Relaxed structures: Sc2InN3

In Sc2InN3, every In atom was replaced by Al, Ga or Y. Each began in the structure of Sc2InN3, and the atoms and the lattice relaxed within its symmetry.

Sc2InN3 (I4/mmm), relaxed in LDA (VASP):
{"group": "I4/mmm", "cell": {"a": 3.175, "c": 13.575}, "sites": [["In", "2b", 0, 0, 0.5], ["N", "2a", 0, 0, 0], ["N", "4e", 0, 0, 0.3283], ["Sc", "4e", 0, 0, 0.168]]}

Sc2AlN3 (I4/mmm), relaxed in LDA (VASP):
{"group": "I4/mmm", "cell": {"a": 3.074, "c": 12.876}, "sites": [["Al", "2b", 0, 0, 0.5], ["N", "2a", 0, 0, 0], ["N", "4e", 0, 0, 0.3402], ["Sc", "4e", 0, 0, 0.1633]]}

Sc2GaN3 (I4/mmm), relaxed in LDA (VASP):
{"group": "I4/mmm", "cell": {"a": 3.099, "c": 13.048}, "sites": [["Ga", "2b", 0, 0, 0.5], ["N", "2a", 0, 0, 0], ["N", "4e", 0, 0, 0.336], ["Sc", "4e", 0, 0, 0.1635]]}

Sc2GaN3 (I4/mmm), held on the lattice of Sc2InN3, relaxed in LDA (VASP):
{"group": "I4/mmm", "cell": {"a": 3.175, "c": 13.574}, "sites": [["Ga", "2b", 0, 0, 0.5], ["N", "2a", 0, 0, 0], ["N", "4e", 0, 0, 0.3364], ["Sc", "4e", 0, 0, 0.1622]]}
